WTeS6 (R-3)

The starting structure is that of WTeO6 (R-3), with O replaced by S.

The geometry is from PBE (VASP, 520 eV cutoff) under symmetry constraints. Values from the machine-learned potential PET-OMAD-S follow a separate relaxation.

Computing times, on virtual CPUs of a shared server
Method | k-points | One run
PBE (VASP) | 7×7×7 | 2.9 min on 1 CPU
r2SCAN (VASP) | 7×7×7 | 3.3 min on 2 CPUs
PET-OMAD-S | n/a | under 1 s on 1 CPU
One run is the wall time to compute the 8-atom cell from scratch, at fixed geometry with those k-points, plus any analysis of its bands, orbitals and charges, which differs between methods.

A machine-learned potential finds that this structure, once disturbed, distorts and gains at least 55 meV per atom. The density of states is a broadened average over interpolated bands, and can be 20% or more from the value at the Fermi level itself. The formation energy's elemental references include the S8 molecule.

Formation energy (eV/atom): PBE gives 0.017
Volume per atom (Å³): PBE gives 21.76, PET-OMAD-S gives 20.42
Bulk modulus (GPa): PET-OMAD-S gives 56
Density of states at E_F (states/eV per atom): PBE gives 0.50

It has no band gap in PBE, and the states at the Fermi level are mainly W d and S p.

At 0 K, PET-OMAD-S finds no imaginary vibration in a supercell of 64 atoms.

The crystal is trigonal (R-3). Its primitive cell in fractional coordinates:
a, b, c = 5.879, 5.879, 5.879 Å; α, β, γ = 70.2°, 70.2°, 70.2°
S 0.8517 0.0162 0.4273
S 0.9838 0.5727 0.1483
S 0.4273 0.8517 0.0162
S 0.5727 0.1483 0.9838
S 0.0162 0.4273 0.8517
S 0.1483 0.9838 0.5727
Te 0.5 0.5 0.5
W 0 0 0